Mg2Ni3B (R-3m)

Mg2Ni3B was modelled from Mg2Ni3P (R-3m) by replacing P by B.

PBEsol: plane-wave DFT, gave the structure
SevenNet-0: machine-learned potential, relaxed for itself

Computing times, on virtual CPUs of a shared Intel Xeon (Granite Rapids) server
Method | k-points | One run
PBEsol | 10×10×10 | 52 s on 1 CPU
r2SCAN | 10×10×10 | 72 s on 1 CPU
SevenNet-0 | n/a | under 1 s on 1 CPU
One run is the wall time to compute the 6-atom cell from scratch, at fixed geometry with those k-points, plus any analysis of its bands, orbitals and charges, which differs between methods.

The properties listed below are for a state with no moment on Ni. The plasma energy is the unscreened one, from the bands' slopes on the Fermi surface, which was sampled on a fine grid of its own, and not on the k-mesh. It is not the plasmon's energy, which is shifted by transitions between bands. Among metals that have been measured, Drude fits to optical data mostly come within 10% of such values for simple and noble metals. They are up to about 40% lower for transition metals and their compounds, and lower still for strongly correlated ones. The mean over directions is a root mean square, and can be far from the value in any one direction: here the values in the basal plane and along c differ by a factor of up to 1.8. The resistivity is only the part that phonons cause in a perfect, ordered crystal, by the Boltzmann equation with harmonic phonons and no thermal expansion. In tests, half of 39 compounds measured 1.2 to 2 times PBEsol's, in part from their defects. A third measured more, carbides often several times as much, and a few somewhat less. The mean over directions is the inverse of the mean conductivity, and is near a polycrystal's value.

data_Mg2Ni3B
_symmetry_space_group_name_H-M 'R-3m'
_symmetry_Int_Tables_number 166
_cell_length_a 4.824
_cell_length_b 4.824
_cell_length_c 10.207
_cell_angle_alpha 90
_cell_angle_beta 90
_cell_angle_gamma 120
loop_
_atom_site_label
_atom_site_fract_x
_atom_site_fract_y
_atom_site_fract_z
Mg1 0 0 0.3738
B1 0 0 0
Ni1 0 0.5 0.5

At 0 K, PBEsol finds no imaginary vibration in a supercell of 162 atoms.

Property | PBEsol | SevenNet-0
Formation energy (eV/atom) | −0.224 | −0.264
Volume per atom (Å³) | 11.43 | 11.84
Resistivity from phonons at 300 K (mean over directions), in μΩ cm | 24.9 | n/a
Drude plasma energy (mean over directions), in eV | 3.98 | n/a

It has no band gap in PBEsol, and the states at the Fermi level are mainly Ni d.